Crystal record: Sc2Au2In3 (C2/m)

This crystal was built from Sc2Au2Zn3 (C2/m) by replacing Zn by In.

How was it computed?
The geometry is from r2SCAN (VASP, 450 eV cutoff) under symmetry constraints. Values from PBEsol (VASP) and the machine-learned potential PET-MAD-S 1.6 follow a separate relaxation.

Computing times, on virtual CPUs of a shared AMD EPYC server
Method | k-points | One run
r2SCAN (VASP) | 10×10×7 | not given
r2SCAN (GPAW) | 10×10×7 | 15 min on 8 CPUs
PBEsol (VASP) | 10×10×7 | not given
r2SCAN-L (VASP) | 10×10×7 | not given
PET-MAD-S 1.6 | n/a | under 1 s on 1 CPU
One run is the wall time to compute the 7-atom cell from scratch, at fixed geometry with those k-points, plus any analysis of its bands, orbitals and charges, which differs between methods.

The cell's proportions changed by 53% as it relaxed. The relaxed crystal lies within 0.1 Å of the higher symmetry R-3m. In a test of crystals so near a higher symmetry, about one in twenty had stopped over 1 meV per atom short of its minimum. The density of states is a broadened average over interpolated bands, and can be 20% or more from the value at the Fermi level itself.

Where are the atoms?
data_Sc2Au2In3
_symmetry_space_group_name_H-M 'C2/m'
_symmetry_Int_Tables_number 12
_cell_length_a 8.208
_cell_length_b 4.737
_cell_length_c 8.342
_cell_angle_alpha 90
_cell_angle_beta 109.32
_cell_angle_gamma 90
loop_
_atom_site_label
_atom_site_fract_x
_atom_site_fract_y
_atom_site_fract_z
Sc1 0.3846 0 0.1529
In1 0 0 0
In2 0.1343 0 0.4019
Au1 0.7441 0 0.2311

What does the calculation predict?
Property | r2SCAN | PBEsol | PET-MAD-S 1.6
Formation energy (eV/atom) | −0.548 | −0.505 | −0.538
Volume per atom (Å³) | 21.86 | 21.28 | 21.81
Bulk modulus (GPa) | n/a | n/a | 80
Density of states at E_F (states/eV per atom) | 0.36 | 0.39 | n/a

It has no band gap in r2SCAN.

What is known of its stability?
At 0 K, PET-MAD-S 1.6 finds no imaginary vibration in a supercell of 56 atoms.